Relaxed structures: AmOCl

Superlattices of AmOCl and AmOBr were built with (100) interfaces. Each has n planes of Cl and then n of Br, and n was varied. Each stands free: its atoms and lattice relaxed, so the two kinds of layer share one in-plane lattice. The two pure crystals are given unstrained, in the same structure.

AmOCl (P4/nmm), spin-polarized, relaxed in PBEsol (VASP):
{"group": "P4/nmm", "origin": 2, "cell": {"a": 3.935, "c": 6.67}, "sites": [["Am", "2c", 0.25, 0.25, 0.8237], ["Cl", "2c", 0.25, 0.25, 0.371], ["O", "2a", 0.25, 0.75, 0]]}

AmOCl (P4/nmm), spin-polarized, relaxed in r2SCAN (VASP):
{"group": "P4/nmm", "origin": 2, "cell": {"a": 3.968, "c": 6.91}, "sites": [["Am", "2c", 0.25, 0.25, 0.8241], ["Cl", "2c", 0.25, 0.25, 0.3695], ["O", "2a", 0.25, 0.75, 0]]}

Am2O2BrCl (P4mm), 1 + 1 superlattice, spin-polarized, relaxed in r2SCAN (VASP):
{"group": "P4mm", "cell": {"a": 3.951, "c": 7.507}, "sites": [["Am", "1a", 0, 0, 0.1701], ["Am", "1b", 0.5, 0.5, 0.8445], ["Br", "1a", 0, 0, 0.632], ["Cl", "1b", 0.5, 0.5, 0.3451], ["O", "2c", 0, 0.5, 0.0042]]}

Am2O2BrCl (P21/m), 2 + 2 superlattice, spin-polarized, relaxed in r2SCAN (VASP):
{"group": "P2_1/m", "cell": {"a": 7.471, "b": 3.955, "c": 7.917, "beta": 90.27}, "sites": [["Am", "2e", 0.1629, 0.25, 0.374], ["Am", "2e", 0.1637, 0.25, 0.8779], ["Br", "2e", 0.368, 0.75, 0.6327], ["Cl", "2e", 0.3471, 0.75, 0.119], ["O", "2e", 0, 0.75, 0.8743], ["O", "2e", 0.0002, 0.25, 0.6247]]}

AmOBr (P4/nmm), spin-polarized, relaxed in PBEsol (VASP):
{"group": "P4/nmm", "origin": 2, "cell": {"a": 3.881, "c": 8.064}, "sites": [["Am", "2c", 0.25, 0.25, 0.8507], ["Br", "2c", 0.25, 0.25, 0.3429], ["O", "2a", 0.25, 0.75, 0]]}

AmOBr (P4/nmm), spin-polarized, relaxed in r2SCAN (VASP):
{"group": "P4/nmm", "origin": 2, "cell": {"a": 3.931, "c": 8.428}, "sites": [["Am", "2c", 0.25, 0.25, 0.8545], ["Br", "2c", 0.25, 0.25, 0.3366], ["O", "2a", 0.25, 0.75, 0]]}
